Relaxed structures: Zr5V2C2N5

One point defect at a time was put into Zr5V2C2N5: N vacancy (site 2 of 5); N vacancy (site 3 of 5); N vacancy (site 5 of 5). The perfect cell has 28 atoms. Its lattice was held, and the atoms relaxed.

Zr5V2C2N5 (P1), relaxed in r2SCAN:
28
Lattice="0 -6.3442 0 7.0049 -1.5861 -0.0297 4.0246 1.5861 7.1619" pbc="T T T"
C 7.017 -4.758 0.05
C 7.017 -1.586 0.05
Zr 4.818 -4.759 0.566
Zr 4.818 -1.587 0.566
N 2.562 -4.758 1.121
N 2.562 -1.586 1.121
V 7.548 -6.345 1.492
V 7.548 -3.173 1.492
N 5.078 -6.344 2.054
N 5.078 -3.172 2.054
V 2.734 -3.171 2.513
V 2.734 0.001 2.513
C 7.752 -4.758 2.923
C 7.752 -1.586 2.923
Zr 5.528 -4.757 3.5
Zr 5.528 -1.585 3.5
N 3.294 -4.759 4.001
N 3.294 -1.587 4.001
Zr 8.129 -6.344 4.488
Zr 8.129 -3.172 4.488
N 5.884 -3.172 5.116
N 5.884 0 5.116
Zr 3.673 -3.172 5.658
Zr 3.673 0 5.658
N 8.458 -4.758 6.128
N 8.458 -1.586 6.128
Zr 6.222 -4.759 6.72
Zr 6.222 -1.587 6.72

Zr5V2C2N5 (P1), relaxed in PBEsol:
28
Lattice="0 -6.2942 0 6.9459 -1.5736 -0.025 3.9953 1.5736 7.1081" pbc="T T T"
C 6.956 -4.721 0.067
C 6.956 -1.574 0.067
Zr 4.763 -4.721 0.56
Zr 4.763 -1.574 0.56
N 2.523 -4.721 1.131
N 2.523 -1.573 1.131
V 7.462 -6.295 1.481
V 7.462 -3.148 1.481
N 5.052 -6.294 2.038
N 5.052 -3.147 2.038
V 2.732 -3.146 2.504
V 2.732 0.001 2.504
C 7.7 -4.721 2.894
C 7.7 -1.573 2.894
Zr 5.492 -4.72 3.482
Zr 5.492 -1.573 3.482
N 3.272 -4.722 3.954
N 3.272 -1.574 3.954
Zr 8.061 -6.294 4.467
Zr 8.061 -3.147 4.467
N 5.841 -3.147 5.08
N 5.841 0 5.08
Zr 3.643 -3.147 5.608
Zr 3.643 0 5.608
N 8.388 -4.721 6.082
N 8.388 -1.574 6.082
Zr 6.178 -4.721 6.667
Zr 6.178 -1.574 6.667

Zr5V2C2N5 (P1), relaxed in r2SCAN+rVV10:
28
Lattice="0 -6.3329 0 6.9894 -1.5832 -0.028 4.0174 1.5832 7.1481" pbc="T T T"
C 7.001 -4.75 0.054
C 7.001 -1.583 0.054
Zr 4.804 -4.75 0.565
Zr 4.804 -1.584 0.565
N 2.556 -4.75 1.122
N 2.556 -1.583 1.122
V 7.526 -6.333 1.49
V 7.526 -3.167 1.49
N 5.068 -6.333 2.051
N 5.068 -3.166 2.051
V 2.735 -3.166 2.51
V 2.735 0.001 2.51
C 7.738 -4.75 2.917
C 7.738 -1.583 2.917
Zr 5.518 -4.749 3.495
Zr 5.518 -1.583 3.495
N 3.289 -4.75 3.99
N 3.289 -1.584 3.99
Zr 8.112 -6.333 4.482
Zr 8.112 -3.166 4.482
N 5.873 -3.166 5.107
N 5.873 0 5.107
Zr 3.666 -3.166 5.645
Zr 3.666 0 5.645
N 8.44 -4.75 6.116
N 8.44 -1.583 6.116
Zr 6.21 -4.75 6.708
Zr 6.21 -1.584 6.708

A neutral N vacancy (site 2 of 5) in Zr5V2C2N5 (P1), 28-atom cell, relaxed in r2SCAN (doubtful: the cells may differ in a second way, such as a distortion that only some of them made, so their differences needn't come from the stated change):
27
Lattice="0 -6.3442 0 7.0049 -1.5861 -0.0297 4.0246 1.5861 7.1619" pbc="T T T"
C 7.002 -4.769 0.047
C 7.024 -1.58 0.062
Zr 4.765 -4.758 0.575
Zr 4.82 -1.584 0.564
N 2.536 -1.584 1.092
N 2.555 -4.759 1.164
V 7.596 -6.387 1.494
V 7.495 -3.128 1.506
N 4.998 -6.338 2.087
N 5.075 -3.174 2.065
V 2.753 -0.124 2.449
V 2.733 -3.039 2.463
C 7.783 -4.765 2.92
C 7.766 -1.577 2.929
Zr 5.621 -4.757 3.468
Zr 5.527 -1.584 3.501
N 3.304 -1.597 4.001
Zr 8.077 -6.354 4.533
Zr 8.145 -3.163 4.492
N 5.876 -3.174 5.112
N 5.894 0 5.106
Zr 3.674 -3.148 5.695
Zr 3.685 -0.031 5.687
N 8.467 -4.747 6.131
N 8.465 -1.595 6.135
Zr 6.227 -4.756 6.689
Zr 6.235 -1.589 6.705

A neutral N vacancy (site 2 of 5) in Zr5V2C2N5 (P1), 28-atom cell, relaxed in PBEsol (doubtful: the cells may differ in a second way, such as a distortion that only some of them made, so their differences needn't come from the stated change):
27
Lattice="0 -6.2942 0 6.9459 -1.5736 -0.025 3.9953 1.5736 7.1081" pbc="T T T"
C 6.944 -4.73 0.066
C 6.962 -1.567 0.074
Zr 4.709 -4.721 0.572
Zr 4.763 -1.572 0.558
N 2.495 -1.572 1.092
N 2.523 -4.722 1.174
V 7.517 -6.333 1.487
V 7.418 -3.104 1.496
N 4.966 -6.287 2.072
N 5.039 -3.151 2.052
V 2.732 -3.008 2.441
V 2.752 -0.136 2.431
C 7.727 -4.726 2.893
C 7.712 -1.566 2.903
Zr 5.575 -4.719 3.449
Zr 5.485 -1.572 3.482
N 3.278 -1.583 3.959
Zr 8.009 -6.303 4.503
Zr 8.075 -3.139 4.469
N 5.829 -3.151 5.076
N 5.85 0.002 5.07
Zr 3.659 -0.035 5.647
Zr 3.647 -3.118 5.654
N 8.404 -4.713 6.081
N 8.404 -1.579 6.083
Zr 6.186 -4.718 6.637
Zr 6.196 -1.577 6.653

A neutral N vacancy (site 2 of 5) in Zr5V2C2N5 (P1), 28-atom cell, relaxed in r2SCAN+rVV10 (doubtful: the cells may differ in a second way, such as a distortion that only some of them made, so their differences needn't come from the stated change):
27
Lattice="0 -6.3329 0 6.9894 -1.5832 -0.028 4.0174 1.5832 7.1481" pbc="T T T"
C 6.987 -4.76 0.051
C 7.008 -1.578 0.064
Zr 4.755 -4.749 0.574
Zr 4.807 -1.582 0.562
N 2.529 -1.581 1.093
N 2.549 -4.75 1.165
V 7.57 -6.373 1.492
V 7.475 -3.124 1.504
N 4.994 -6.327 2.082
N 5.061 -3.169 2.062
V 2.751 -0.121 2.447
V 2.733 -3.037 2.461
C 7.766 -4.756 2.915
C 7.751 -1.575 2.924
Zr 5.606 -4.748 3.465
Zr 5.518 -1.581 3.496
N 3.299 -1.593 3.991
Zr 8.065 -6.342 4.524
Zr 8.127 -3.158 4.487
N 5.865 -3.168 5.103
N 5.884 0 5.098
Zr 3.666 -3.143 5.68
Zr 3.678 -0.03 5.673
N 8.448 -4.738 6.12
N 8.447 -1.592 6.123
Zr 6.215 -4.747 6.679
Zr 6.223 -1.587 6.693

A neutral N vacancy (site 3 of 5) in Zr5V2C2N5 (P1), 28-atom cell, relaxed in r2SCAN (doubtful: the cells may differ in a second way, such as a distortion that only some of them made, so their differences needn't come from the stated change):
27
Lattice="0 -6.3442 0 7.0049 -1.5861 -0.0297 4.0246 1.5861 7.1619" pbc="T T T"
C 7.029 -4.761 0.071
C 7.028 -1.586 0.06
Zr 4.783 -4.796 0.607
Zr 4.821 -1.55 0.593
N 2.545 -4.769 1.132
N 2.564 -1.594 1.075
V 7.543 -6.372 1.448
V 7.557 -3.166 1.498
N 5.079 -3.164 2.041
N 5.057 -6.351 2.062
V 2.752 -0.126 2.495
V 2.796 -3.024 2.566
C 7.767 -4.748 2.925
C 7.77 -1.595 2.926
Zr 5.482 -4.746 3.513
Zr 5.539 -1.589 3.514
N 3.289 -4.737 4.004
N 3.297 -1.585 4.004
Zr 8.139 -6.301 4.435
Zr 8.112 -3.203 4.481
N 5.877 -3.171 5.12
N 5.891 -0.008 5.113
Zr 3.705 -0.002 5.639
Zr 3.655 -3.168 5.665
N 8.45 -4.765 6.118
Zr 6.232 -4.771 6.692
Zr 6.179 -1.588 6.736

A neutral N vacancy (site 3 of 5) in Zr5V2C2N5 (P1), 28-atom cell, relaxed in PBEsol (doubtful: the cells may differ in a second way, such as a distortion that only some of them made, so their differences needn't come from the stated change):
27
Lattice="0 -6.2942 0 6.9459 -1.5736 -0.025 3.9953 1.5736 7.1081" pbc="T T T"
C 6.965 -4.721 0.084
C 6.963 -1.575 0.073
Zr 4.74 -4.759 0.601
Zr 4.764 -1.537 0.589
N 2.515 -4.729 1.144
N 2.521 -1.576 1.089
V 7.459 -6.323 1.447
V 7.468 -3.132 1.479
N 5.036 -6.301 2.04
N 5.05 -3.141 2.022
V 2.792 -3.02 2.544
V 2.748 -0.111 2.492
C 7.712 -4.712 2.898
C 7.71 -1.582 2.898
Zr 5.447 -4.71 3.495
Zr 5.497 -1.578 3.497
N 3.262 -4.708 3.952
N 3.274 -1.57 3.969
Zr 8.068 -6.253 4.415
Zr 8.046 -3.178 4.449
N 5.838 -3.143 5.086
N 5.847 -0.009 5.081
Zr 3.627 -3.144 5.614
Zr 3.682 -0.001 5.589
N 8.381 -4.725 6.073
Zr 6.191 -4.73 6.642
Zr 6.132 -1.575 6.689

A neutral N vacancy (site 3 of 5) in Zr5V2C2N5 (P1), 28-atom cell, relaxed in r2SCAN+rVV10 (doubtful: the cells may differ in a second way, such as a distortion that only some of them made, so their differences needn't come from the stated change):
27
Lattice="0 -6.3329 0 6.9894 -1.5832 -0.028 4.0174 1.5832 7.1481" pbc="T T T"
C 7.012 -4.753 0.074
C 7.011 -1.583 0.063
Zr 4.772 -4.786 0.604
Zr 4.806 -1.548 0.59
N 2.54 -4.759 1.135
N 2.556 -1.59 1.078
V 7.519 -6.361 1.449
V 7.533 -3.158 1.495
N 5.072 -3.159 2.037
N 5.051 -6.34 2.057
V 2.752 -0.121 2.494
V 2.794 -3.025 2.561
C 7.752 -4.74 2.92
C 7.753 -1.592 2.92
Zr 5.475 -4.738 3.507
Zr 5.529 -1.587 3.509
N 3.284 -4.73 3.99
N 3.293 -1.582 3.996
Zr 8.121 -6.291 4.432
Zr 8.096 -3.196 4.475
N 5.866 -3.165 5.111
N 5.879 -0.008 5.104
Zr 3.696 -0.002 5.626
Zr 3.649 -3.163 5.652
N 8.431 -4.756 6.107
Zr 6.219 -4.762 6.682
Zr 6.168 -1.585 6.724

A neutral N vacancy (site 5 of 5) in Zr5V2C2N5 (P1), 28-atom cell, relaxed in r2SCAN (doubtful: the cells may differ in a second way, such as a distortion that only some of them made, so their differences needn't come from the stated change):
27
Lattice="0 -6.3442 0 7.0049 -1.5861 -0.0297 4.0246 1.5861 7.1619" pbc="T T T"
C 7.024 -1.584 0.046
C 7.025 -4.765 0.058
Zr 4.841 -1.581 0.542
Zr 4.825 -4.771 0.561
N 2.536 -4.769 1.127
N 2.563 -1.587 1.095
V 7.472 -6.368 1.444
V 7.533 -3.171 1.516
N 5.098 -3.167 2.042
N 5.098 -6.35 2.058
V 2.725 -0.118 2.521
V 2.757 -3.024 2.569
C 7.758 -4.747 2.921
C 7.757 -1.594 2.927
Zr 5.507 -4.722 3.477
Zr 5.532 -1.622 3.475
N 3.276 -4.741 3.986
N 3.285 -1.582 3.992
Zr 8.196 -6.335 4.457
Zr 8.101 -3.169 4.524
N 5.89 -3.171 5.129
Zr 3.693 -3.165 5.647
Zr 3.634 -0.011 5.658
N 8.463 -4.766 6.125
N 8.452 -1.576 6.124
Zr 6.229 -4.732 6.751
Zr 6.235 -1.63 6.77

A neutral N vacancy (site 5 of 5) in Zr5V2C2N5 (P1), 28-atom cell, relaxed in PBEsol (doubtful: the cells may differ in a second way, such as a distortion that only some of them made, so their differences needn't come from the stated change):
27
Lattice="0 -6.2942 0 6.9459 -1.5736 -0.025 3.9953 1.5736 7.1081" pbc="T T T"
C 6.965 -4.725 0.071
C 6.961 -1.575 0.058
Zr 4.781 -1.568 0.539
Zr 4.773 -4.733 0.555
N 2.506 -4.729 1.138
N 2.524 -1.574 1.104
V 7.395 -6.315 1.446
V 7.449 -3.143 1.497
N 5.076 -6.299 2.045
N 5.07 -3.142 2.03
V 2.723 -0.104 2.508
V 2.757 -3.018 2.55
C 7.703 -4.71 2.892
C 7.701 -1.581 2.898
Zr 5.471 -4.683 3.456
Zr 5.491 -1.611 3.455
N 3.255 -4.71 3.94
N 3.266 -1.568 3.955
Zr 8.127 -6.286 4.434
Zr 8.035 -3.145 4.495
N 5.846 -3.146 5.093
Zr 3.661 -3.14 5.601
Zr 3.6 -0.011 5.613
N 8.389 -4.73 6.078
N 8.384 -1.563 6.076
Zr 6.186 -4.691 6.703
Zr 6.192 -1.617 6.719

A neutral N vacancy (site 5 of 5) in Zr5V2C2N5 (P1), 28-atom cell, relaxed in r2SCAN+rVV10 (doubtful: the cells may differ in a second way, such as a distortion that only some of them made, so their differences needn't come from the stated change):
27
Lattice="0 -6.3329 0 6.9894 -1.5832 -0.028 4.0174 1.5832 7.1481" pbc="T T T"
C 7.007 -1.582 0.049
C 7.008 -4.756 0.062
Zr 4.826 -1.578 0.543
Zr 4.811 -4.762 0.56
N 2.532 -4.759 1.129
N 2.557 -1.585 1.095
V 7.454 -6.355 1.445
V 7.512 -3.165 1.512
N 5.087 -3.161 2.04
N 5.086 -6.338 2.055
V 2.726 -0.113 2.517
V 2.758 -3.025 2.564
C 7.742 -4.739 2.914
C 7.741 -1.591 2.921
Zr 5.498 -4.715 3.473
Zr 5.52 -1.619 3.472
N 3.271 -4.734 3.975
N 3.281 -1.58 3.984
Zr 8.176 -6.325 4.453
Zr 8.085 -3.164 4.515
N 5.879 -3.165 5.119
Zr 3.685 -3.16 5.635
Zr 3.629 -0.011 5.646
N 8.444 -4.757 6.114
N 8.435 -1.574 6.113
Zr 6.218 -4.724 6.737
Zr 6.224 -1.625 6.755
